Crystal record: SnAu2Cl8 (P-1)

This crystal was derived from SnAu2F8 (P-1) by replacing F by Cl.

Structure relaxed by r2SCAN+D3(BJ) in the program VASP. Also run on that structure: the hybrid HSE06+D3(BJ) (VASP) and LMBJ (VASP). Relaxed separately: rev-vdW-DF2 (VASP).

Computing times, on virtual CPUs of a shared Intel Xeon server
Method | k-points | One run
r2SCAN+D3(BJ) (VASP) | 5×4×4 | not given
r2SCAN+D3(BJ) (GPAW) | 5×4×4 | 14 min on 8 CPUs
rev-vdW-DF2 (VASP) | 5×4×4 | not given
LMBJ (VASP) | 5×4×4 | not given
HSE06+D3(BJ) (VASP) | 6×4×4 | not given
One run is the wall time to compute the 11-atom cell from scratch, at fixed geometry with those k-points, plus any analysis of its bands, orbitals and charges, which differs between methods. HSE06+D3(BJ) (VASP) takes its exact exchange from every second k-point along each axis.

The cell's proportions changed by 26% as it relaxed. LMBJ is a local form of the modified Becke-Johnson model potential for band gaps.

The crystal is triclinic (P-1). Its primitive cell in POSCAR format:
SnAu2Cl8
1.0
5.5176 0.3091 0.0922
-1.6847 7.0972 -0.5574
-1.5551 -1.8246 7.0913
Cl Sn Au
8 1 2
Direct
0.1941 0.7103 0.8949
0.8059 0.2897 0.1051
0.2 0.1702 0.8243
0.8 0.8298 0.1757
0.3264 0.5895 0.297
0.6736 0.4105 0.703
0.36 0.1131 0.3045
0.64 0.8869 0.6955
0 0 0
0.2252 0.6339 0.5807
0.7748 0.3661 0.4193

Sn has 6 Cl at 2.34 to 2.56 Å.

Property | Method and value
Band gap (eV) | r2SCAN+D3(BJ) gives 0.58, HSE06+D3(BJ) gives 1.31, rev-vdW-DF2 gives 0.39, LMBJ gives 1.02
Formation energy (eV/atom) | r2SCAN+D3(BJ) gives −0.639, rev-vdW-DF2 gives −0.581
Volume per atom (Å³) | r2SCAN+D3(BJ) gives 25.21, rev-vdW-DF2 gives 25.32
Harmonic-mean electron mass (m_e) | r2SCAN+D3(BJ) gives 1.021

In r2SCAN+D3(BJ) the gap is indirect; the valence edge is mainly Cl p; the conduction edge is mainly Au d and Cl p.